Relaxed structures: Li2AgSn

Films of Li2AgSn with (110) faces were cut to different thicknesses. Each has the bulk's composition, and bare surfaces. The in-plane lattice was held at the bulk's, and all atoms relaxed.

The (110) surface of Li2AgSn (F-43m), 4.7 Å film, relaxed in PBE (GPAW):
8
Lattice="6.59 0 0 0 4.6599 0 0 0 15.33" pbc="T T F"
Li 4.773 0 6.44
Li 0.186 2.33 6.423
Sn 3.188 2.33 6.476
Ag 1.738 0 6.831
Ag 5.033 2.33 8.499
Li 3.481 0 8.907
Sn 6.483 0 8.854
Li 1.478 2.33 8.89

The (110) surface of Li2AgSn (F-43m), 4.7 Å film, relaxed in PBEsol (SIESTA):
8
Lattice="6.5044 0 0 0 4.5993 0 0 0 15.33" pbc="T T F"
Li 0.151 2.3 6.345
Sn 3.151 2.3 6.396
Li 4.752 0 6.54
Ag 1.702 0 6.881
Ag 4.955 2.3 8.449
Li 1.5 2.3 8.79
Sn 6.403 0 8.934
Li 3.403 0 8.985

The (110) surface of Li2AgSn (F-43m), 7.0 Å film, relaxed in PBE (GPAW):
12
Lattice="6.59 0 0 0 4.6599 0 0 0 17.66" pbc="T T F"
Li 4.785 0 6.3
Sn 3.255 2.33 6.395
Ag 1.781 0 6.733
Li 0.074 2.33 6.677
Li 3.428 0 8.83
Sn 6.464 0 8.83
Li 1.709 2.33 8.83
Ag 4.854 2.33 8.83
Ag 1.781 0 10.927
Li 0.074 2.33 10.983
Sn 3.255 2.33 11.265
Li 4.785 0 11.36

The (110) surface of Li2AgSn (F-43m), 7.0 Å film, relaxed in PBEsol (SIESTA):
12
Lattice="6.5044 0 0 0 4.5993 0 0 0 17.66" pbc="T T F"
Li 4.763 0 6.332
Sn 3.22 2.3 6.429
Li 0.065 2.3 6.653
Ag 1.739 0 6.759
Li 3.365 0 8.83
Sn 6.374 0 8.83
Li 1.673 2.3 8.83
Ag 4.79 2.3 8.83
Ag 1.739 0 10.901
Li 0.065 2.3 11.007
Sn 3.22 2.3 11.231
Li 4.763 0 11.328

The (110) surface of Li2AgSn (F-43m), 9.3 Å film, relaxed in PBE (GPAW):
16
Lattice="6.59 0 0 0 4.6599 0 0 0 19.99" pbc="T T F"
Sn 3.268 2.33 6.284
Li 4.746 0 6.524
Li 0.084 2.33 6.603
Ag 1.848 0 6.794
Li 1.77 2.33 8.747
Ag 4.797 2.33 8.734
Sn 6.525 0 8.781
Li 3.324 0 9.081
Li 0.029 2.33 10.909
Li 5.065 0 11.243
Sn 3.23 2.33 11.209
Ag 1.502 0 11.256
Ag 5.143 2.33 13.196
Li 3.379 0 13.387
Li 1.451 2.33 13.466
Sn 6.563 0 13.706

The (110) surface of Li2AgSn (F-43m), 9.3 Å film, relaxed in PBEsol (SIESTA):
16
Lattice="6.5044 0 0 0 4.5993 0 0 0 19.99" pbc="T T F"
Sn 3.231 2.3 6.298
Li 4.715 0 6.597
Li 0.075 2.3 6.567
Ag 1.809 0 6.839
Li 1.725 2.3 8.726
Ag 4.746 2.3 8.719
Sn 6.442 0 8.84
Li 3.275 0 9.085
Li 0.023 2.3 10.905
Sn 3.19 2.3 11.15
Ag 1.494 0 11.271
Li 4.977 0 11.264
Ag 5.061 2.3 13.151
Li 3.327 0 13.423
Li 1.463 2.3 13.393
Sn 6.483 0 13.692
